Relaxed structures: Ni5Ge

Films of Ni5Ge with (100) faces were cut to different thicknesses. Each has the bulk's composition, and bare surfaces. The in-plane lattice was held at the bulk's, and all atoms relaxed.

The (100) surface of Ni5Ge (C2/m), 3.7 Å film, spin-polarized, relaxed in r2SCAN:
6
Lattice="4.9557 0 0 0 3.5508 0 0 0 15.4553" pbc="T T F"
Ni 2.368 0 6.587
Ni 4.842 0 6.587
Ni 1.127 1.775 7.728
Ge 3.605 1.775 7.728
Ni 2.368 0 8.868
Ni 4.842 0 8.868

The (100) surface of Ni5Ge (C2/m), 3.7 Å film, spin-polarized, relaxed in PBEsol:
6
Lattice="4.9373 0 0 0 3.5486 0 0 0 15.4553" pbc="T T F"
Ni 2.36 0 6.584
Ni 4.823 0 6.584
Ni 1.123 1.774 7.728
Ge 3.591 1.774 7.728
Ni 2.36 0 8.871
Ni 4.823 0 8.871

The (100) surface of Ni5Ge (C2/m), 7.4 Å film, spin-polarized, relaxed in r2SCAN:
12
Lattice="4.9557 0 0 0 3.5508 0 0 0 19.1337" pbc="T T F"
Ni 2.343 0 6.59
Ni 4.83 0 6.597
Ge 3.582 1.775 7.626
Ni 1.087 1.775 7.722
Ni 2.296 0 8.938
Ni 4.815 0 9.011
Ni 3.522 1.775 10.123
Ni 1.084 1.775 10.196
Ni 2.293 0 11.412
Ge 4.754 0 11.507
Ni 1.037 1.775 12.544
Ni 3.506 1.775 12.537

The (100) surface of Ni5Ge (C2/m), 7.4 Å film, spin-polarized, relaxed in PBEsol:
12
Lattice="4.9373 0 0 0 3.5486 0 0 0 19.1337" pbc="T T F"
Ni 2.309 0 6.594
Ni 4.787 0 6.626
Ge 3.545 1.774 7.645
Ni 1.069 1.774 7.735
Ni 2.288 0 8.946
Ni 4.796 0 9.019
Ni 3.509 1.774 10.114
Ni 1.08 1.774 10.188
Ni 2.299 0 11.398
Ge 4.761 0 11.488
Ni 1.059 1.774 12.54
Ni 3.519 1.774 12.508

The (100) surface of Ni5Ge (C2/m), 11.0 Å film, spin-polarized, relaxed in r2SCAN:
18
Lattice="4.9557 0 0 0 3.5508 0 0 0 22.8121" pbc="T T F"
Ni 2.332 0 6.585
Ni 4.821 0 6.568
Ge 3.559 1.775 7.621
Ni 1.062 1.775 7.711
Ni 2.26 0 8.938
Ni 4.772 0 8.966
Ni 3.485 1.775 10.135
Ni 1.043 1.775 10.203
Ni 2.254 0 11.406
Ge 4.732 0 11.406
Ni 3.465 1.775 12.609
Ni 1.022 1.775 12.677
Ni 4.691 0 13.846
Ni 2.248 0 13.874
Ni 3.446 1.775 15.101
Ge 0.949 1.775 15.191
Ni 2.176 0 16.227
Ni 4.642 0 16.244

The (100) surface of Ni5Ge (C2/m), 11.0 Å film, spin-polarized, relaxed in PBEsol:
18
Lattice="4.9373 0 0 0 3.5486 0 0 0 22.8121" pbc="T T F"
Ni 2.3 0 6.6
Ni 4.778 0 6.604
Ni 1.056 1.774 7.728
Ge 3.53 1.774 7.652
Ni 2.258 0 8.964
Ni 4.762 0 8.984
Ni 3.473 1.774 10.143
Ni 1.039 1.774 10.204
Ni 2.245 0 11.406
Ge 4.714 0 11.406
Ni 3.452 1.774 12.608
Ni 1.018 1.774 12.67
Ni 2.233 0 13.848
Ni 4.666 0 13.828
Ni 3.435 1.774 15.084
Ge 0.961 1.774 15.16
Ni 2.191 0 16.213
Ni 4.65 0 16.208

The (100) surface of Ni5Ge (C2/m), 14.7 Å film, spin-polarized, relaxed in r2SCAN:
24
Lattice="4.9557 0 0 0 3.5508 0 0 0 26.4905" pbc="T T F"
Ni 4.797 0 6.547
Ni 2.309 0 6.564
Ge 3.532 1.775 7.602
Ni 1.038 1.775 7.688
Ni 2.24 0 8.924
Ni 4.749 0 8.951
Ni 3.466 1.775 10.123
Ni 1.023 1.775 10.174
Ni 2.228 0 11.389
Ge 4.704 0 11.397
Ni 0.981 1.775 12.638
Ni 3.425 1.775 12.61
Ni 2.21 0 13.881
Ni 4.653 0 13.852
Ge 0.931 1.775 15.093
Ni 3.406 1.775 15.101
Ni 4.611 0 16.316
Ni 2.168 0 16.367
Ni 0.885 1.775 17.539
Ni 3.395 1.775 17.567
Ni 4.597 0 18.803
Ge 2.102 0 18.888
Ni 0.837 1.775 19.944
Ni 3.325 1.775 19.927

The (100) surface of Ni5Ge (C2/m), 14.7 Å film, spin-polarized, relaxed in PBEsol:
24
Lattice="4.9373 0 0 0 3.5486 0 0 0 26.4905" pbc="T T F"
Ni 2.287 0 6.602
Ni 4.764 0 6.608
Ni 1.042 1.774 7.727
Ge 3.518 1.774 7.656
Ni 2.25 0 8.963
Ni 4.751 0 8.987
Ni 1.03 1.774 10.195
Ni 3.463 1.774 10.153
Ni 2.23 0 11.405
Ge 4.694 0 11.411
Ni 0.985 1.774 12.64
Ni 3.42 1.774 12.626
Ni 2.193 0 13.865
Ni 4.629 0 13.85
Ge 0.919 1.774 15.079
Ni 3.384 1.774 15.086
Ni 2.15 0 16.337
Ni 4.584 0 16.295
Ni 0.862 1.774 17.504
Ni 3.363 1.774 17.527
Ge 2.096 0 18.834
Ni 4.571 0 18.763
Ni 0.85 1.774 19.883
Ni 3.327 1.774 19.889
